Relaxed structures: CdSnAsSb

Films of CdSnAsSb with (11-20) faces were cut to different thicknesses. Each has the bulk's composition, and bare surfaces. Indices refer to the conventional cell of the ordered crystal (R3m). The in-plane lattice was held at the bulk's, and all atoms relaxed.

The (11-20) surface of CdSnAsSb (R3m), 4.4 Å film, relaxed in r2SCAN:
8
Lattice="7.7446 0.0129 0 -2.5991 7.3041 0 0 0 15.2245" pbc="T T F"
As -1.445 6.102 6.137
Sb 3.754 2.54 6.329
Sn 0.6 7.205 7.146
Cd 6.141 3.831 7.404
Cd 7.441 0.179 7.82
Sn 1.9 3.553 8.078
Sb 2.455 6.192 8.895
As -0.146 2.45 9.087

The (11-20) surface of CdSnAsSb (R3m), 4.4 Å film, relaxed in PBEsol:
8
Lattice="7.6625 0.0008 0 -2.5828 7.2583 0 0 0 15.2245" pbc="T T F"
As -1.454 6.036 6.124
Sb 3.718 2.54 6.323
Sn 0.575 7.17 7.147
Cd 6.085 3.784 7.416
Cd 7.376 0.155 7.809
Sn 1.867 3.541 8.077
Sb 2.427 6.169 8.902
As -0.163 2.407 9.1

The (11-20) surface of CdSnAsSb (R3m), 6.7 Å film, relaxed in r2SCAN:
12
Lattice="7.7446 0.0129 0 -2.5991 7.3041 0 0 0 17.4489" pbc="T T F"
Sb 3.508 2.701 6.239
As -1.595 6.281 6.239
Sn 0.625 7.289 6.868
Cd 6.081 3.757 6.996
As -0.238 2.407 8.724
Sn 2.21 3.302 8.724
Sb 2.531 6.185 8.724
Cd -2.336 7.073 8.724
Cd 6.081 3.757 10.453
Sn 0.625 7.289 10.581
Sb 3.508 2.701 11.21
As -1.595 6.281 11.21

The (11-20) surface of CdSnAsSb (R3m), 6.7 Å film, relaxed in PBEsol:
12
Lattice="7.6625 0.0008 0 -2.5828 7.2583 0 0 0 17.4489" pbc="T T F"
Sb 3.468 2.691 6.246
As -1.611 6.249 6.247
Sn 0.613 7.251 6.925
Cd 6.006 3.743 7.024
As -0.28 2.355 8.724
Sn 2.175 3.248 8.724
Sb 2.541 6.123 8.724
Cd -2.281 6.997 8.724
Cd 6.006 3.743 10.425
Sn 0.613 7.251 10.524
Sb 3.468 2.691 11.203
As -1.611 6.249 11.202

The (11-20) surface of CdSnAsSb (R3m), 8.9 Å film, relaxed in r2SCAN:
16
Lattice="7.7446 0.0129 0 -2.5991 7.3041 0 0 0 19.6734" pbc="T T F"
As -1.607 6.254 6.133
Sb 3.518 2.699 6.279
Sn 0.546 7.285 6.903
Cd 6.049 3.828 7.129
Cd -2.453 7.167 8.54
Sn 2.132 3.393 8.648
Sb 2.448 6.249 8.726
As -0.276 2.469 8.842
As -1.576 6.121 10.831
Sb 3.747 2.597 10.947
Sn 0.833 7.045 11.025
Cd -1.154 3.515 11.134
Cd 7.349 0.176 12.544
Sn 1.845 3.633 12.77
Sb 2.218 6.351 13.394
As -0.308 2.602 13.54

The (11-20) surface of CdSnAsSb (R3m), 8.9 Å film, relaxed in PBEsol:
16
Lattice="7.6625 0.0008 0 -2.5828 7.2583 0 0 0 19.6734" pbc="T T F"
As -1.617 6.209 6.139
Sb 3.481 2.687 6.297
Sn 0.534 7.243 6.944
Cd 5.974 3.807 7.163
Cd -2.421 7.111 8.53
Sn 2.099 3.364 8.662
Sb 2.443 6.207 8.744
As -0.309 2.431 8.858
As -1.601 6.06 10.815
Sb 3.734 2.578 10.929
Sn 0.808 6.993 11.011
Cd -1.129 3.482 11.144
Cd 7.265 0.178 12.51
Sn 1.825 3.614 12.729
Sb 2.19 6.317 13.376
As -0.325 2.58 13.535
